Relaxed structures: In3AlGa2P3As3

Films of In3AlGa2P3As3 with (10-10) faces were cut to different thicknesses. Each has the bulk's composition, and bare surfaces. Indices refer to the conventional cell of the ordered crystal (P31m). On the hexagonal axes of the simpler crystal in which Al and Ga aren't told apart, (10-10) is of the type {11-20}. The in-plane lattice was held at the bulk's, and all atoms relaxed.

The (10-10) surface of In3AlGa2P3As3 (P31m), 6.2 Å film, relaxed in PBE:
12
Lattice="6.8212 0 0 0 7.1262 0 0 0 17.1139" pbc="T T F"
As 2.389 4.957 6.142
P 6.052 2.275 6.459
In 3.575 2.714 6.773
Ga 0.164 4.37 6.972
As 2.338 1.165 8.557
Al 6.621 1.228 8.557
In 3.309 5.805 8.557
P 5.967 5.927 8.557
Ga 0.164 4.37 10.142
In 3.575 2.714 10.341
P 6.052 2.275 10.655
As 2.389 4.957 10.972

The (10-10) surface of In3AlGa2P3As3 (P31m), 12.3 Å film, relaxed in PBE:
24
Lattice="6.8212 0 0 0 7.1262 0 0 0 23.2848" pbc="T T F"
As 2.392 4.93 6.026
P 6.083 2.338 6.626
In 3.606 2.78 6.847
Ga 0.261 4.403 7.122
In 3.419 5.887 8.31
As 2.378 1.162 8.496
Al 6.699 1.191 8.623
P 6.015 5.944 8.637
As 2.407 4.739 10.493
P 6.014 2.349 10.65
In 3.412 2.313 10.653
Ga 6.727 4.722 10.65
Ga 6.727 1.159 12.634
In 3.412 5.877 12.632
P 6.014 5.912 12.635
As 2.407 1.176 12.792
P 6.015 2.381 14.647
Al 6.699 4.754 14.662
As 2.378 4.725 14.789
In 3.419 2.324 14.975
Ga 0.261 0.84 16.163
In 3.606 6.343 16.438
P 6.083 5.901 16.658
As 2.392 1.367 17.259

The (10-10) surface of In3AlGa2P3As3 (P31m), 18.5 Å film, relaxed in PBE:
36
Lattice="6.8212 0 0 0 7.1262 0 0 0 29.4556" pbc="T T F"
As 2.39 4.967 6.025
P 6.097 2.36 6.668
In 3.616 2.815 6.81
Ga 0.281 4.425 7.164
In 3.438 5.906 8.31
As 2.381 1.176 8.426
Al 6.709 1.208 8.666
P 6.029 5.957 8.699
As 2.423 4.754 10.484
In 3.432 2.333 10.56
P 6.028 2.351 10.707
Ga 6.748 4.723 10.713
As 2.413 1.153 12.65
In 3.444 5.883 12.619
Ga 6.746 1.157 12.709
P 6.034 5.909 12.725
In 3.452 2.34 14.728
P 6.037 2.348 14.728
As 2.405 4.726 14.728
Al 6.749 4.705 14.728
Ga 6.746 1.157 16.746
P 6.034 5.909 16.731
As 2.413 1.153 16.806
In 3.444 5.883 16.837
P 6.028 2.351 18.749
Ga 6.748 4.723 18.743
In 3.432 2.333 18.896
As 2.423 4.754 18.972
Al 6.709 1.208 20.789
P 6.029 5.957 20.757
As 2.381 1.176 21.03
In 3.438 5.906 21.146
Ga 0.281 4.425 22.292
In 3.616 2.815 22.645
P 6.097 2.36 22.787
As 2.39 4.967 23.431
